Monoclinic AlInBi4Se8 from first principles

This crystal was derived from InBi2S4 (Pbam) by replacing S by Se, then replacing 50% of the In by Al in an ordered pattern.

Method
We optimised the atoms and lattice with plane-wave PBEsol in VASP, keeping the symmetry. We then ran the hybrid HSE06 (VASP) on the result. For comparison we relaxed it with the machine-learned potential MACE-MPA-0.

Computing times, on virtual CPUs of a shared Intel Xeon server
Method | k-points | One run
PBEsol (VASP) | 5×3×8 | 4.5 min on 2 CPUs
r2SCAN (VASP) | 5×3×8 | 3.2 min on 8 CPUs
HSE06 (VASP) | 6×4×8 | 2.7 h on 16 CPUs
MACE-MPA-0 | n/a | under 1 s on 1 CPU
One run is the wall time to compute the 14-atom cell from scratch, at fixed geometry with those k-points, plus any analysis of its bands, orbitals and charges, which differs between methods. HSE06 (VASP) takes its exact exchange from every second k-point along each axis.

A machine-learned potential finds that this structure, once disturbed, distorts and gains at least 17 meV per atom. HSE06 tends to make a metal's bands too wide and its moments too large, so a GGA is often nearer to measurement. The density of states is a broadened average over interpolated bands, and can be 20% or more from the value at the Fermi level itself.

Structure
data_AlInBi4Se8
_symmetry_space_group_name_H-M 'P2/m'
_symmetry_Int_Tables_number 10
_cell_length_a 7.469
_cell_length_b 3.938
_cell_length_c 12.34
_cell_angle_alpha 90
_cell_angle_beta 90.55
_cell_angle_gamma 90
loop_
_atom_site_label
_atom_site_fract_x
_atom_site_fract_y
_atom_site_fract_z
Se1 0.7813 0 0.0502
Se2 0.2531 0 0.4498
Se3 0.1169 0.5 0.1945
Se4 0.6211 0.5 0.2884
Al1 0 0.5 0
In1 0.5 0.5 0.5
Bi1 0.1062 0 0.662
Bi2 0.3911 0 0.159

Stability
At 0 K, MACE-MPA-0 finds a vibration that is very soft or unstable.

Properties
Formation energy (eV/atom): PBEsol gives −0.367, MACE-MPA-0 gives −0.419
Volume per atom (Å³): PBEsol gives 25.93, MACE-MPA-0 gives 28.05
Bulk modulus (GPa): MACE-MPA-0 gives 23
Density of states within 0.4 eV of E_F (states/eV per atom): PBEsol gives 0.40, HSE06 gives 0.34

It has no band gap in PBEsol, and the states at the Fermi level are mainly Bi p and Se p. It has none in HSE06 either. The tight-binding model GFN1-xTB has no result, as it failed a test of convergence.